Hexagonal NaInPCl from first principles

This crystal was built from LiAlPCl (P3m1; itself made from ZnS by substitution) by replacing Al by In, then replacing Li by Na.

PBE: plane-wave DFT (VASP), gave the structure
SevenNet-0: machine-learned potential, relaxed for itself

Computing times, on virtual CPUs of a shared server
Method | k-points | One run
PBE (VASP) | 8×8×7 | 84 s on 1 CPU
SevenNet-0 | n/a | under 1 s on 1 CPU
One run is the wall time to compute the 4-atom cell from scratch, at fixed geometry with those k-points, plus any analysis of its bands, orbitals and charges, which differs between methods.

A machine-learned potential finds that this structure, once disturbed, distorts and gains at least 205 meV per atom. The density of states is a broadened average over interpolated bands, and can be 20% or more from the value at the Fermi level itself. The formation energy's elemental references include orthorhombic P. The Fermi velocity is from interpolated bands, which at times puts it 10 to 20% too low.

Formation energy (eV/atom): PBE gives −0.337, SevenNet-0 gives −0.479
Volume per atom (Å³): PBE gives 30.89, SevenNet-0 gives 32.09
Density of states at E_F (states/eV per atom): PBE gives 1.23
Mean Fermi velocity (10⁵ m/s): PBE gives 1.9

It has no band gap in PBE, and the states at the Fermi level are mainly P p.

At 0 K, SevenNet-0 finds it unstable, with imaginary vibration at the zone centre (down to 60i cm⁻¹).

The crystal is hexagonal (P-6m2). Its primitive cell in extended XYZ format, in Å:
4
Lattice="5.2624 0 0 -2.6312 4.5574 0 0 0 5.1517" pbc="T T T"
Na 0 3.038 4.83
In 2.631 1.519 2.254
P 2.631 1.519 4.83
Cl 0 3.038 2.254